Relaxed structures: VPt3

The amount of Mg in VPt3 was varied, by putting it in place of one Pt atom in cells of 32, 16 and 8 atoms. In each cell the atoms and the lattice relaxed.

Mg substituting for Pt in VPt3 (Pm-3m), 4.17% Mg, spin-polarized, relaxed in PBEsol:
{"group": "P4/mmm", "cell": {"a": 7.759, "c": 7.722}, "sites": [["Mg", "1a", 0, 0, 0], ["Pt", "1b", 0, 0, 0.5], ["Pt", "1c", 0.5, 0.5, 0], ["Pt", "1d", 0.5, 0.5, 0.5], ["Pt", "2e", 0, 0.5, 0.5], ["Pt", "2f", 0, 0.5, 0], ["Pt", "8s", 0, 0.2492, 0.2453], ["Pt", "8t", 0.249, 0.5, 0.2518], ["V", "4j", 0.2574, 0.2574, 0], ["V", "4k", 0.2484, 0.2484, 0.5]]}

Mg substituting for Pt in VPt3 (Pm-3m), 4.17% Mg, spin-polarized, relaxed in r2SCAN:
{"group": "P4/mmm", "cell": {"a": 7.818, "c": 7.775}, "sites": [["Mg", "1a", 0, 0, 0], ["Pt", "1b", 0, 0, 0.5], ["Pt", "1c", 0.5, 0.5, 0], ["Pt", "1d", 0.5, 0.5, 0.5], ["Pt", "2e", 0, 0.5, 0.5], ["Pt", "2f", 0, 0.5, 0], ["Pt", "8s", 0, 0.2489, 0.2444], ["Pt", "8t", 0.2489, 0.5, 0.252], ["V", "4j", 0.2575, 0.2575, 0], ["V", "4k", 0.2483, 0.2483, 0.5]]}

Mg substituting for Pt in VPt3 (Pm-3m), 8.33% Mg, spin-polarized, relaxed in PBEsol:
{"group": "I4/mmm", "cell": {"a": 7.787, "c": 7.691}, "sites": [["Mg", "2a", 0, 0, 0], ["Pt", "2b", 0, 0, 0.5], ["Pt", "4c", 0, 0.5, 0], ["Pt", "16n", 0, 0.2505, 0.2442], ["V", "8h", 0.2412, 0.2412, 0.5]]}

Mg substituting for Pt in VPt3 (Pm-3m), 8.33% Mg, spin-polarized, relaxed in r2SCAN:
{"group": "I4/mmm", "cell": {"a": 7.838, "c": 7.76}, "sites": [["Mg", "2a", 0, 0, 0], ["Pt", "2b", 0, 0, 0.5], ["Pt", "4c", 0, 0.5, 0], ["Pt", "16n", 0, 0.2504, 0.2432], ["V", "8h", 0.2409, 0.2409, 0.5]]}

Mg substituting for Pt in VPt3 (Pm-3m), 16.7% Mg, spin-polarized, relaxed in PBEsol:
{"group": "I4/mmm", "cell": {"a": 5.576, "c": 7.544}, "sites": [["Mg", "2b", 0, 0, 0.5], ["Pt", "2a", 0, 0, 0], ["Pt", "8f", 0.25, 0.25, 0.25], ["V", "4c", 0, 0.5, 0]]}

Mg substituting for Pt in VPt3 (Pm-3m), 16.7% Mg, spin-polarized, relaxed in r2SCAN:
{"group": "I4/mmm", "cell": {"a": 5.612, "c": 7.609}, "sites": [["Mg", "2b", 0, 0, 0.5], ["Pt", "2a", 0, 0, 0], ["Pt", "8f", 0.25, 0.25, 0.25], ["V", "4c", 0, 0.5, 0]]}
